Relaxed structures: ZrTi2

Films of ZrTi2 with (11-20) faces were cut to different thicknesses. Each has the bulk's composition, and bare surfaces. The in-plane lattice was held at the bulk's, and all atoms relaxed.

The (11-20) surface of ZrTi2 (P-6m2), 4.7 Å film, relaxed in r2SCAN (VASP):
6
Lattice="2.9288 0 0 0 8.1984 0 0 0 15.3384" pbc="T T F"
Zr 1.464 4.362 6.176
Ti 1.464 1.068 6.44
Ti 0 6.867 7.353
Ti 0 2.768 7.986
Ti 1.464 5.167 8.899
Zr 1.464 0.263 9.162

The (11-20) surface of ZrTi2 (P-6m2), 4.7 Å film, relaxed in PBEsol (VASP):
6
Lattice="2.8948 0 0 0 8.0935 0 0 0 15.3384" pbc="T T F"
Zr 1.447 4.203 6.241
Ti 1.447 1.15 6.504
Ti 0 6.787 7.229
Ti 0 2.741 8.109
Ti 1.447 5.197 8.834
Zr 1.447 0.156 9.098

The (11-20) surface of ZrTi2 (P-6m2), 7.0 Å film, relaxed in r2SCAN (VASP):
9
Lattice="2.9288 0 0 0 8.1984 0 0 0 17.6767" pbc="T T F"
Zr 1.464 4.088 6.425
Ti 1.464 1.352 6.575
Ti 0 6.813 6.68
Zr 1.464 0.059 8.838
Ti 0 2.801 8.838
Ti 1.464 5.428 8.838
Ti 0 6.813 10.997
Ti 1.464 1.352 11.101
Zr 1.464 4.088 11.252

The (11-20) surface of ZrTi2 (P-6m2), 7.0 Å film, relaxed in PBEsol (VASP):
9
Lattice="2.8948 0 0 0 8.0935 0 0 0 17.6767" pbc="T T F"
Zr 1.447 4.029 6.497
Ti 1.447 1.329 6.594
Ti 0 6.748 6.675
Zr 1.447 0.035 8.838
Ti 0 2.757 8.838
Ti 1.447 5.371 8.838
Ti 0 6.748 11.002
Ti 1.447 1.329 11.083
Zr 1.447 4.029 11.179

The (11-20) surface of ZrTi2 (P-6m2), 9.4 Å film, relaxed in r2SCAN (VASP):
12
Lattice="2.9288 0 0 0 8.1984 0 0 0 20.0151" pbc="T T F"
Zr 1.464 4.083 6.319
Ti 1.464 1.316 6.541
Ti 0 6.845 6.719
Ti 0 2.798 8.609
Ti 1.464 5.439 8.728
Zr 1.464 0.015 8.891
Zr 1.464 4.114 11.124
Ti 1.464 1.34 11.287
Ti 0 6.897 11.406
Ti 0 2.746 13.296
Ti 1.464 5.415 13.474
Zr 1.464 8.182 13.696

The (11-20) surface of ZrTi2 (P-6m2), 9.4 Å film, relaxed in PBEsol (VASP):
12
Lattice="2.8948 0 0 0 8.0935 0 0 0 20.0151" pbc="T T F"
Zr 1.447 4.028 6.368
Ti 1.447 1.298 6.589
Ti 0 6.759 6.764
Ti 0 2.757 8.622
Ti 1.447 5.371 8.738
Zr 1.447 0.021 8.918
Zr 1.447 4.067 11.097
Ti 1.447 1.324 11.277
Ti 0 6.804 11.393
Ti 0 2.712 13.251
Ti 1.447 5.345 13.426
Zr 1.447 8.075 13.647

The (11-20) surface of ZrTi2 (P-6m2), 11.7 Å film, relaxed in r2SCAN (VASP):
15
Lattice="2.9288 0 0 0 8.1984 0 0 0 22.3534" pbc="T T F"
Zr 1.464 4.079 6.358
Ti 1.464 1.342 6.539
Ti 0 6.811 6.675
Ti 0 2.787 8.689
Zr 1.464 0.027 8.825
Ti 1.464 5.443 8.766
Ti 1.464 1.384 11.177
Zr 1.464 4.082 11.177
Ti 0 6.847 11.177
Zr 1.464 0.027 13.528
Ti 1.464 5.443 13.587
Ti 0 2.787 13.665
Ti 0 6.811 15.678
Ti 1.464 1.342 15.814
Zr 1.464 4.079 15.996

The (11-20) surface of ZrTi2 (P-6m2), 11.7 Å film, relaxed in PBEsol (VASP):
15
Lattice="2.8948 0 0 0 8.0935 0 0 0 22.3534" pbc="T T F"
Zr 1.447 4.021 6.437
Ti 1.447 1.316 6.596
Ti 0 6.734 6.734
Ti 0 2.748 8.717
Ti 1.447 5.376 8.791
Zr 1.447 0.025 8.862
Ti 1.447 1.377 11.177
Zr 1.447 4.041 11.177
Ti 0 6.751 11.177
Zr 1.447 0.025 13.492
Ti 0 2.748 13.637
Ti 1.447 5.376 13.563
Ti 0 6.734 15.619
Ti 1.447 1.316 15.758
Zr 1.447 4.021 15.916
